Relaxed structures: VO2

Biaxial strain was applied to VO2 in the (001) plane. Positive strain is tensile. The atoms and the rest of the lattice relaxed, so that the only stress is the imposed one.

VO2 (Pmc21), spin-polarized, not the ground state, relaxed in PBE (Quantum ESPRESSO):
{"group": "Pmc2_1", "cell": {"a": 2.987, "b": 4.722, "c": 9.334}, "sites": [["O", "2a", 0, 0.033, 0.2243], ["O", "2a", 0, 0.4449, 0.04], ["O", "2b", 0.5, 0.0554, 0.96], ["O", "2b", 0.5, 0.4671, 0.7756], ["V", "2a", 0, 0.2865, 0.866], ["V", "2b", 0.5, 0.2136, 0.1341]]}

VO2 (started in Pmc21), spin-polarized, not the ground state, relaxed in revTPSS (VASP):
{"group": "Pnma", "cell": {"a": 9.281, "b": 3.008, "c": 4.65}, "sites": [["O", "4c", 0.04, 0.25, 0.7991], ["O", "4c", 0.2245, 0.25, 0.2154], ["V", "4c", 0.1343, 0.75, 0.028]]}

VO2 (Pmc21), +1.5% biaxial strain in the (001) plane, spin-polarized, not the ground state, relaxed in PBE (Quantum ESPRESSO):
{"group": "Pmc2_1", "cell": {"a": 3.031, "b": 4.629, "c": 9.474}, "sites": [["O", "2a", 0, 0.0318, 0.2229], ["O", "2a", 0, 0.4456, 0.0398], ["O", "2b", 0.5, 0.0541, 0.9602], ["O", "2b", 0.5, 0.4681, 0.7772], ["V", "2a", 0, 0.2888, 0.8671], ["V", "2b", 0.5, 0.2111, 0.1327]]}

VO2 (Pmc21), +1.5% biaxial strain in the (001) plane, spin-polarized, not the ground state, relaxed in revTPSS (VASP):
{"group": "Pmc2_1", "cell": {"a": 3.053, "b": 4.545, "c": 9.42}, "sites": [["O", "2a", 0, 0.0322, 0.223], ["O", "2a", 0, 0.4519, 0.0404], ["O", "2b", 0.5, 0.0482, 0.9596], ["O", "2b", 0.5, 0.4678, 0.777], ["V", "2a", 0, 0.2803, 0.8669], ["V", "2b", 0.5, 0.2198, 0.1331]]}

VO2 (Pmc21), +3% biaxial strain in the (001) plane, spin-polarized, not the ground state, relaxed in PBE (Quantum ESPRESSO):
{"group": "Pmc2_1", "cell": {"a": 3.076, "b": 4.541, "c": 9.614}, "sites": [["O", "2a", 0, 0.0318, 0.2216], ["O", "2a", 0, 0.4465, 0.0391], ["O", "2b", 0.5, 0.053, 0.9609], ["O", "2b", 0.5, 0.4681, 0.7785], ["V", "2a", 0, 0.2897, 0.8681], ["V", "2b", 0.5, 0.2101, 0.1317]]}

VO2 (Pmc21), +3% biaxial strain in the (001) plane, spin-polarized, not the ground state, relaxed in revTPSS (VASP):
{"group": "Pnma", "cell": {"a": 9.559, "b": 3.098, "c": 4.451}, "sites": [["O", "4c", 0.0399, 0.25, 0.7969], ["O", "4c", 0.222, 0.25, 0.2176], ["V", "4c", 0.1322, 0.75, 0.0305]]}

VO2 (Pmc21), +4.5% biaxial strain in the (001) plane, spin-polarized, not the ground state, relaxed in PBE (Quantum ESPRESSO):
{"group": "Pmc2_1", "cell": {"a": 3.121, "b": 4.464, "c": 9.754}, "sites": [["O", "2a", 0, 0.0327, 0.2204], ["O", "2a", 0, 0.4477, 0.0379], ["O", "2b", 0.5, 0.0519, 0.9621], ["O", "2b", 0.5, 0.4672, 0.7797], ["V", "2a", 0, 0.2903, 0.869], ["V", "2b", 0.5, 0.2095, 0.1309]]}

VO2 (Pmc21), +4.5% biaxial strain in the (001) plane, spin-polarized, not the ground state, relaxed in revTPSS (VASP):
{"group": "Pnma", "cell": {"a": 9.698, "b": 3.144, "c": 4.361}, "sites": [["O", "4c", 0.0393, 0.25, 0.7042], ["O", "4c", 0.2212, 0.25, 0.2831], ["V", "4c", 0.1313, 0.75, 0.4702]]}

VO2 (Pmc21), +4.5% biaxial strain in the (001) plane, other dimensions held, spin-polarized, not the ground state, relaxed in PBE (Quantum ESPRESSO):
{"group": "Pmc2_1", "cell": {"a": 3.121, "b": 4.721, "c": 9.754}, "sites": [["O", "2a", 0, 0.0421, 0.2222], ["O", "2a", 0, 0.4364, 0.0358], ["O", "2b", 0.5, 0.0595, 0.9647], ["O", "2b", 0.5, 0.4565, 0.7787], ["V", "2a", 0, 0.286, 0.8672], ["V", "2b", 0.5, 0.2119, 0.1313]]}

VO2 (Pmc21), +4.5% biaxial strain in the (001) plane, other dimensions held, spin-polarized, not the ground state, relaxed in revTPSS (VASP):
{"group": "Pmc2_1", "cell": {"a": 3.144, "b": 4.649, "c": 9.698}, "sites": [["O", "2a", 0, 0.0419, 0.2241], ["O", "2a", 0, 0.4404, 0.0372], ["O", "2b", 0.5, 0.0595, 0.9628], ["O", "2b", 0.5, 0.4581, 0.776], ["V", "2a", 0, 0.2762, 0.8665], ["V", "2b", 0.5, 0.2238, 0.1335]]}
